Monoclinic Bi2In2Sb2Te9 from first principles

The starting structure is that of Sb2Te3 (R-3m), with 1/3 of the Sb replaced by Bi and 1/3 of the Sb replaced by In in one ordered arrangement.

Structure relaxed by r2SCAN+D3(BJ) in our DFT code. Also run on that structure: the hybrid HSE06+D3(BJ) (our DFT code) and the hybrid HSE12s (our DFT code). Relaxed separately: rVV10 (our DFT code).

Computing times, on virtual CPUs of a shared AMD EPYC server
Method | k-points | One run
r2SCAN+D3(BJ) (our DFT code) | 7×3×7 | 2.5 min on 2 CPUs
r2SCAN+D3(BJ) (GPAW) | 7×3×7 | not given
rVV10 (our DFT code) | 7×3×7 | 91 s on 2 CPUs
HSE06+D3(BJ) (our DFT code) | 4×2×4 | 76 s on 6 CPUs
HSE12s (our DFT code) | 4×2×4 | 81 s on 6 CPUs
One run is the wall time to compute the 15-atom cell from scratch, at fixed geometry with those k-points, plus any analysis of its bands, orbitals and charges, which differs between methods. Semilocal runs correct the energies, forces and stresses of HSE06+D3(BJ) (our DFT code) and HSE12s (our DFT code) for a coarse k-mesh, and a single run's time leaves them out.

Spin-orbit coupling is left out of the properties listed below, though the crystal holds Bi, Sb and Te. HSE12s is a refit of the screened hybrid HSE06, with more exact exchange of half the range. The HSE06+D3(BJ) k-mesh is coarse, which can put its gap about 0.05 eV off. The density of states is a broadened average over interpolated bands, and can be 20% or more from the value at the Fermi level itself.

Monoclinic, C2/m (No. 12), with a = 22.346 Å, b = 4.309 Å, c = 10.566 Å, β = 102.5°
In 4i (0.6296, 0, 0.1893)
Sb 4i (0.0332, 0, 0.8068)
Te 4i (0.4303, 0, 0.3582), 4i (0.2442, 0, 0.6477), 4i (0.1635, 0, 0.0108), 4i (0.0924, 0, 0.3438), 2b (0, 1/2, 0)
Bi 4i (0.2990, 0, 0.1945)

Property | Method and value
Band gap (eV) | r2SCAN+D3(BJ) gives 0.12, HSE06+D3(BJ) gives 0.28, rVV10 gives 0.00, HSE12s gives 0.25
Formation energy (eV/atom) | r2SCAN+D3(BJ) gives −0.260, rVV10 gives −0.190
Volume per atom (Å³) | r2SCAN+D3(BJ) gives 33.11, rVV10 gives 34.25
Bulk modulus (GPa) | rVV10 gives 34
Density of states within 0.4 eV of E_F (states/eV per atom) | rVV10 gives 0.29
Shear modulus (GPa) | rVV10 gives 14
Highest phonon at Γ (cm⁻¹) | rVV10 gives 145

At 0 K, rVV10 finds no imaginary vibration at the zone centre.